AlFeO3 (Amm2)

AlFeO3 was built from BiFeO3 (Pm) by replacing Bi by Ti, then replacing Ti by Al.

Our DFT code relaxed the cell in PBEsol, with our DFT code's soft PAW datasets, plane waves to 420 eV, Gaussian smearing of 0.1 eV. A copy was also relaxed with the machine-learned potential SevenNet-0 and r2SCAN (our DFT code).

Computing times, on virtual CPUs of a shared AMD EPYC server
Method | k-points | One run
PBEsol (our DFT code) | 10×12×10 | 71 s on 1 CPU
r2SCAN (our DFT code) | 10×12×10 | 67 s on 1 CPU
mBEEF (VASP) | 10×12×10 | not given
HSE06 (our DFT code) | 8×10×8 | 57 s on 4 CPUs
HSE06 (VASP) | 8×10×8 | not given
SevenNet-0 | n/a | under 1 s on 1 CPU
One run is the wall time to compute the 5-atom cell from scratch, at fixed geometry with those k-points, plus any analysis of its bands, orbitals and charges, which differs between methods. HSE06 (VASP) takes its exact exchange from every second k-point along each axis.

Bulk AlFeO3 was computed with parallel spins. At its relaxed geometry under PBEsol, the lower of two antiparallel starts ends about 100 meV per magnetic atom lower, so the moment, gap and stability given are not the ground state's.

data_AlFeO3
_symmetry_space_group_name_H-M 'Amm2'
_symmetry_Int_Tables_number 38
_cell_length_a 2.894
_cell_length_b 3.651
_cell_length_c 9.55
_cell_angle_alpha 90
_cell_angle_beta 90
_cell_angle_gamma 90
loop_
_atom_site_label
_atom_site_fract_x
_atom_site_fract_y
_atom_site_fract_z
O1 0 0 0.3331
O2 0.5 0 0.9934
O3 0.5 0 0.7226
Fe1 0.5 0 0.1828
Al1 0 0 0.8744

At 0 K, PBEsol finds no imaginary vibration at the zone centre, though r2SCAN finds almost no stiffness against one strain.

Band gap (eV): PBEsol gives 0.00, r2SCAN gives 0.25
Formation energy (eV/atom): PBEsol gives −2.057
Spin moment per atom (μB): PBEsol gives 0.69, r2SCAN gives 1.00
Volume per atom (Å³): PBEsol gives 10.09, SevenNet-0 gives 11.10

It has no band gap in PBEsol, and the states at the Fermi level are mainly Fe d. PBEsol+DMFT in the program w2dynamics has no result, as its moments came out too far above those with which the cell was relaxed.

A sample of this composition has been made, with a cell that fits R-3c (Luo et al., 2025).